Mg4Hg2Se4TeS (Cm)

This crystal was modelled from Cd2HgSe2Te (Cm; itself made from CdSe by substitution) by replacing 50% of the Te by S in an ordered pattern, then replacing Cd by Mg.

How was it computed?
Our DFT code relaxed the cell in r2SCAN, with our DFT code's soft PAW datasets, plane waves to 500 eV, Gaussian smearing of 0.02 eV. A copy was also relaxed with the hybrid HSE06 (our DFT code).

Computing times, on virtual CPUs of a shared AMD EPYC server
Method | k-points | One run
r2SCAN (our DFT code) | 6×6×3 | 3.1 min on 1 CPU
HSE06 (our DFT code) | 4×4×2 | 2 min on 2 CPUs
HSE12 (our DFT code) | 4×4×2 | 2.2 min on 2 CPUs
One run is the wall time to compute the 12-atom cell from scratch, at fixed geometry with those k-points, plus any analysis of its bands, orbitals and charges, which differs between methods. Semilocal runs correct the energies, forces and stresses of HSE06 (our DFT code) and HSE12 (our DFT code) for a coarse k-mesh, and a single run's time leaves them out.

Spin-orbit coupling is left out of the properties listed below, though the crystal holds Hg and Te. The formation energy's elemental references include the S8 molecule. The HSE06 k-mesh is coarse, which can put its gap about 0.05 eV off.

Where are the atoms?
{"space_group": "Cm (No. 8)", "abc_angstrom": [15.795, 4.301, 10.171], "angles": [90, 105.5, 90], "sites": [["Se", "2a", 0.2641, 0, 0.4039], ["Se", "2a", 0.9771, 0, 0.3631], ["Se", "2a", 0.9356, 0, 0.7396], ["Se", "2a", 0.3216, 0, 0.01], ["Mg", "2a", 0.3868, 0, 0.2765], ["Mg", "2a", 0.0638, 0, 0.6205], ["Mg", "2a", 0.439, 0, 0.8781], ["Mg", "2a", 0.7323, 0, 0.9246], ["S", "2a", 0.649, 0, 0.6815], ["Te", "2a", 0.6015, 0, 0.0614], ["Hg", "2a", 0.7766, 0, 0.5594], ["Hg", "2a", 0.1009, 0, 0.233]]}

What does the calculation predict?
Method | Band gap (eV) | Formation energy (eV/atom) | Volume per atom (Å³)
r2SCAN | 0.99 | −1.018 | 27.75
HSE06 | 1.39 | −1.003 | 27.76

In r2SCAN the gap is direct. PBEsol in our DFT code disagrees on the band gap, giving 0.58 eV. AM05 in the program VASP disagrees on the band gap, giving 0.60 eV. Local-orbital optB88-vdW in the program CP2K has no result, as it failed a test of convergence.

What is known of its stability?
At 0 K, r2SCAN finds no imaginary vibration at the zone centre, though PBEsol in our DFT code finds a vibration that is very soft or unstable.